Relaxed structures: Ni2Ge

Films of Ni2Ge with (11-20) faces were cut to different thicknesses. Each has the bulk's composition, and bare surfaces. The in-plane lattice was held at the bulk's, and all atoms relaxed.

The (11-20) surface of Ni2Ge (P63/mmc), 4.0 Å film, relaxed in PBEsol (VASP):
12
Lattice="5.013 0 0 0 6.884 0 0 0 14.9872" pbc="T T F"
Ni 3.76 1.139 6.376
Ge 1.253 1.347 6.421
Ge 3.76 5.537 6.421
Ni 1.253 5.745 6.376
Ni 0 3.442 6.798
Ni 2.506 3.442 6.798
Ni 0 0 8.189
Ni 2.506 0 8.189
Ge 3.76 2.095 8.566
Ni 1.253 2.303 8.611
Ni 3.76 4.581 8.611
Ge 1.253 4.789 8.566

The (11-20) surface of Ni2Ge (P63/mmc), 6.0 Å film, relaxed in PBEsol (VASP):
18
Lattice="5.013 0 0 0 6.884 0 0 0 16.9744" pbc="T T F"
Ge 1.253 1.341 6.32
Ge 3.76 5.543 6.32
Ni 3.76 1.027 6.503
Ni 1.253 5.857 6.503
Ni 0 3.442 6.699
Ni 2.506 3.442 6.699
Ni 0 0 8.487
Ni 2.506 0 8.487
Ni 1.253 2.185 8.487
Ge 3.76 2.269 8.487
Ge 1.253 4.615 8.487
Ni 3.76 4.699 8.487
Ni 0 3.442 10.276
Ni 2.506 3.442 10.276
Ni 3.76 1.027 10.472
Ni 1.253 5.857 10.472
Ge 1.253 1.341 10.654
Ge 3.76 5.543 10.654

The (11-20) surface of Ni2Ge (P63/mmc), 7.9 Å film, relaxed in PBEsol (VASP):
24
Lattice="5.013 0 0 0 6.884 0 0 0 18.9616" pbc="T T F"
Ni 3.76 0.98 6.397
Ge 1.253 1.368 6.393
Ge 3.76 5.516 6.393
Ni 1.253 5.904 6.397
Ni 0 3.442 6.689
Ni 2.506 3.442 6.689
Ni 0 0 8.419
Ni 2.506 0 8.419
Ge 3.76 2.269 8.351
Ge 1.253 4.615 8.351
Ni 1.253 2.264 8.634
Ni 3.76 4.62 8.634
Ni 3.76 1.178 10.327
Ni 1.253 5.706 10.327
Ni 0 3.442 10.543
Ni 2.506 3.442 10.543
Ge 1.253 1.173 10.611
Ge 3.76 5.711 10.611
Ni 0 0 12.272
Ni 2.506 0 12.272
Ge 3.76 2.074 12.569
Ni 1.253 2.462 12.564
Ni 3.76 4.422 12.564
Ge 1.253 4.81 12.569
